Orthorhombic Pd4Mn5 from first principles

Pd4Mn5 was built from Pd4Cu5 (Immm) by replacing Cu by Mn.

Structure relaxed by PBEsol in our DFT code. Also run on that structure: HLE17 (VASP). Relaxed separately: the machine-learned potential MACE-MPA-0.

Computing times, on virtual CPUs of a shared AMD EPYC server
Method | k-points | One run
PBEsol (our DFT code) | 11×11×11 | 96 s on 4 CPUs
HLE17 (VASP) | 11×11×11 | not given
r2SCAN (our DFT code) | 11×11×11 | 2.7 min on 4 CPUs
MACE-MPA-0 | n/a | under 1 s on 1 CPU
One run is the wall time to compute the 9-atom cell from scratch, at fixed geometry with those k-points, plus any analysis of its bands, orbitals and charges, which differs between methods.

The formation energy's elemental references include antiferromagnetic fcc Mn. HLE17 is the meta-GGA TPSS with its exchange raised by a quarter and its correlation halved, for band gaps. Bulk Pd4Mn5 was computed with parallel spins. At its relaxed geometry under PBEsol, the lower of two antiparallel starts ends about 220 meV per magnetic atom lower, so the moment, gap and stability given are not the ground state's.

The crystal is orthorhombic (Immm). Its primitive cell in JSON:
{"lattice_angstrom": [[2.8027, 0.0, 0.0], [-1.4014, 4.1542, 5.4601], [1.4014, -4.1542, 5.4601]], "species": ["Mn", "Mn", "Mn", "Mn", "Mn", "Pd", "Pd", "Pd", "Pd"], "fractional": [[0.0, 0.0, 0.0], [0.3465, 0.3465, 0.6535], [0.6535, 0.6535, 0.3465], [0.0, 0.3222, 0.3222], [0.0, 0.6778, 0.6778], [0.327, 0.6701, 0.0162], [0.673, 0.3299, 0.9838], [0.673, 0.0162, 0.6701], [0.327, 0.9838, 0.3299]]}

Formation energy (eV/atom): PBEsol gives 0.086, MACE-MPA-0 gives −0.088
Spin moment per atom (μB): PBEsol gives 2.16, HLE17 gives 2.41
Volume per atom (Å³): PBEsol gives 14.13, MACE-MPA-0 gives 15.01
Bulk modulus (GPa): PBEsol gives 124, MACE-MPA-0 gives 90

It has no band gap in PBEsol, and the states at the Fermi level are mainly Mn d. r2SCAN in our DFT code disagrees on the formation energy, giving −0.309 eV/atom.

At 0 K, PBEsol finds no imaginary vibration at the zone centre. In PBEsol it is unstable against its elements.